Relaxed structures: In2Ga4P3As3

In In2Ga4P3As3, a fraction x of the Ga atoms was replaced by Al. Every composition used one cell of 24 atoms with 8 of these sites, and the atoms and the lattice relaxed.

In4AlGa7P6As6 (P1), relaxed in PBEsol (VASP):
24
Lattice="-0.0055 4.0015 6.6111 0.0066 4.001 -6.6107 -10.465 -2.0021 0.0095" pbc="T T T"
As -5.793 2.003 -4.212
P -2.192 3.999 -4.172
In -8.198 1.989 -3.308
Ga -1.241 2 -3.272
In -4.522 4.003 -3.242
P -1.214 2 -0.858
P -1.222 6.001 -0.866
P -4.569 0.002 -0.708
As -8.118 1.996 -0.714
P -4.574 4.001 -0.705
As -8.116 6.002 -0.713
Al -9.409 3.999 -0.063
Ga -9.407 -0.002 -0.048
Ga -2.282 0 0.027
Ga -5.717 1.998 -0.021
Ga -2.284 4 0.027
Ga -5.714 6.006 -0.021
As -9.501 -0.004 2.39
As -5.8 2.002 2.399
As -9.512 3.998 2.376
P -2.197 4.003 2.438
In -8.205 2.004 3.304
Ga -1.249 2 3.33
In -4.527 4.003 3.365

In4Al5Ga3P6As6 (P1), relaxed in PBEsol (VASP):
24
Lattice="-0.009 4.0122 6.6145 0.0098 4.0119 -6.6143 -10.4638 -2.007 0.0148" pbc="T T T"
As -5.782 2.006 -4.217
P -2.178 4.015 -4.173
In -8.19 2.009 -3.308
Al -1.244 2.007 -3.281
In -4.516 4.013 -3.242
P -1.228 2.006 -0.859
P -1.219 6.018 -0.852
P -4.576 -0.002 -0.699
As -8.127 2.006 -0.71
P -4.57 4.013 -0.701
As -8.128 6.014 -0.71
Al -9.412 -0.002 -0.056
Ga -2.285 -0.001 0.032
Al -5.72 2.009 -0.031
Ga -9.41 4.01 -0.041
Ga -2.283 4.013 0.032
Al -5.722 6.014 -0.03
As -9.508 -0.002 2.383
As -5.792 2.007 2.397
As -9.499 4.01 2.398
P -2.189 4.012 2.442
In -8.199 1.997 3.306
Al -1.249 2.007 3.339
In -4.526 4.013 3.375

In2Al3GaP3As3 (P1), relaxed in r2SCAN (VASP):
24
Lattice="-0.0098 4.0181 6.631 0.0102 4.0176 -6.6307 -10.4884 -2.0095 0.0158" pbc="T T T"
As -5.798 2.009 -4.23
P -2.185 4.018 -4.179
In -8.209 2.008 -3.313
Al -1.236 2.009 -3.294
In -4.532 4.018 -3.248
P -1.217 2.009 -0.866
P -1.217 6.027 -0.866
P -4.594 0 -0.698
As -8.145 2.008 -0.708
P -4.594 4.018 -0.697
As -8.145 6.025 -0.707
Al -9.425 -0.001 -0.045
Ga -2.293 0 0.03
Al -5.741 2.008 -0.022
Al -9.425 4.017 -0.044
Ga -2.293 4.018 0.03
Al -5.741 6.026 -0.022
As -9.526 0 2.392
As -5.808 2.009 2.401
As -9.525 4.018 2.392
P -2.195 4.018 2.452
In -8.219 2.009 3.318
Al -1.246 2.009 3.337
In -4.542 4.018 3.383

In2Al3GaP3As3 (P1), relaxed in PBEsol (VASP):
24
Lattice="-0.0103 4.0136 6.6125 0.011 4.0133 -6.6123 -10.4694 -2.0077 0.0168" pbc="T T T"
As -5.788 2.008 -4.213
P -2.181 4.014 -4.17
In -8.197 2.004 -3.305
Al -1.243 2.007 -3.276
In -4.52 4.014 -3.239
P -1.225 2.007 -0.855
P -1.224 6.02 -0.855
P -4.573 0 -0.698
As -8.126 2.005 -0.706
P -4.573 4.013 -0.698
As -8.125 6.018 -0.706
Al -9.411 -0.002 -0.052
Al -9.411 4.011 -0.052
Ga -2.286 0 0.033
Al -5.721 2.007 -0.029
Ga -2.286 4.013 0.033
Al -5.721 6.02 -0.029
As -9.513 -0.002 2.388
As -5.798 2.008 2.399
As -9.513 4.011 2.389
P -2.192 4.015 2.443
In -8.207 2.004 3.307
Al -1.254 2.008 3.336
In -4.531 4.015 3.373

In2Al4P3As3 (Cm), relaxed in r2SCAN (VASP):
{"group": "Cm", "cell": {"a": 20.983, "b": 4.02, "c": 6.628, "beta": 90.16}, "sites": [["Al", "2a", 0.0506, 0.5, 0.9913], ["Al", "2a", 0.2262, 0, 0.9949], ["Al", "2a", 0.3908, 0.5, 0.0029], ["Al", "2a", 0.4409, 0, 0.5034], ["As", "2a", 0.0462, 0.5, 0.3592], ["As", "2a", 0.1116, 0, 0.892], ["As", "2a", 0.2234, 0, 0.3608], ["In", "2a", 0.1085, 0, 0.4989], ["In", "2a", 0.2838, 0.5, 0.5089], ["P", "2a", 0.2811, 0.5, 0.8941], ["P", "2a", 0.3958, 0.5, 0.3681], ["P", "2a", 0.4417, 0, 0.8695]]}

In2Al4P3As3 (started in Cm), relaxed in PBEsol (VASP):
24
Lattice="-0.0095 4.0182 6.6133 0.0101 4.0179 -6.6132 -10.4751 -2.0097 0.0154" pbc="T T T"
As -5.789 2.009 -4.215
P -2.177 4.019 -4.172
In -8.199 2.006 -3.305
Al -1.241 2.01 -3.273
In -4.521 4.019 -3.242
P -1.227 2.009 -0.855
P -1.226 6.027 -0.855
P -4.582 0 -0.698
As -8.135 2.008 -0.704
P -4.582 4.018 -0.698
As -8.135 6.026 -0.704
Al -9.418 -0.001 -0.052
Al -9.418 4.017 -0.052
Al -2.288 0 0.026
Al -5.731 2.009 -0.034
Al -2.288 4.018 0.026
Al -5.731 6.027 -0.034
As -9.514 -0.002 2.391
As -5.798 2.009 2.398
As -9.513 4.016 2.391
P -2.187 4.019 2.441
In -8.208 2.007 3.309
Al -1.251 2.01 3.34
In -4.531 4.019 3.371
